Relaxed structures: PdPtTe2

Films of PdPtTe2 with (001) faces were cut to different thicknesses. Each has the bulk's composition, and bare surfaces. Indices refer to the conventional cell of the ordered crystal (C2/m). The in-plane lattice was held at the bulk's, and all atoms relaxed.

The (001) surface of PdPtTe2 (C2/m), 6.8 Å film, relaxed in PBE (VASP):
8
Lattice="7.1452 0.067 0 -1.1736 3.8572 0 0 0 19.0874" pbc="T T F"
Te 2.07 0.63 6.872
Pd 5.59 3.808 8.104
Te 4.633 1.41 8.256
Pt 0.744 2.334 8.287
Pt 4.03 1.226 10.8
Te 0.141 2.15 10.832
Pd 5.155 3.676 10.983
Te 2.704 2.93 12.215

The (001) surface of PdPtTe2 (C2/m), 13.6 Å film, relaxed in PBE (VASP):
16
Lattice="7.1452 0.067 0 -1.1736 3.8572 0 0 0 25.8662" pbc="T T F"
Te 0.13 0.039 5.856
Pt -0.32 2.01 7.435
Pd 4.706 3.539 8.297
Te 3.951 1.202 9.21
Te 0.606 2.291 9.82
Pd 5.779 3.866 10.779
Pt 4.821 1.467 11.685
Te 2.933 3 12.646
Te 0.643 0.196 13.22
Pt 5.901 1.795 14.181
Pd 3.769 3.254 15.087
Te 2.971 0.904 16.047
Te -0.375 1.993 16.656
Pd 4.842 3.581 17.569
Pt 3.897 1.186 18.432
Te 3.447 3.156 20.01

The (001) surface of PdPtTe2 (C2/m), 20.3 Å film, relaxed in PBE (VASP):
24
Lattice="7.1452 0.067 0 -1.1736 3.8572 0 0 0 32.645" pbc="T T F"
Te 0.256 0.078 5.841
Pt -0.292 2.018 7.416
Pd 4.721 3.544 8.239
Te 3.972 1.209 9.156
Te 0.6 2.29 9.824
Pd 5.754 3.858 10.747
Pt 4.789 1.457 11.634
Te 2.879 2.983 12.553
Te 0.581 0.177 13.198
Pt 5.829 1.774 14.148
Pd 3.687 3.229 15.049
Te 2.907 0.884 15.994
Te -0.528 1.947 16.651
Pd 4.663 3.526 17.596
Pt 3.695 1.124 18.497
Te 1.798 2.654 19.447
Te 5.471 3.772 20.092
Pt 4.735 1.441 21.011
Pd 2.596 2.897 21.898
Te 1.779 0.541 22.821
Te 5.552 1.689 23.489
Pd 3.629 3.211 24.406
Pt 2.671 0.813 25.229
Te 2.123 2.753 26.804
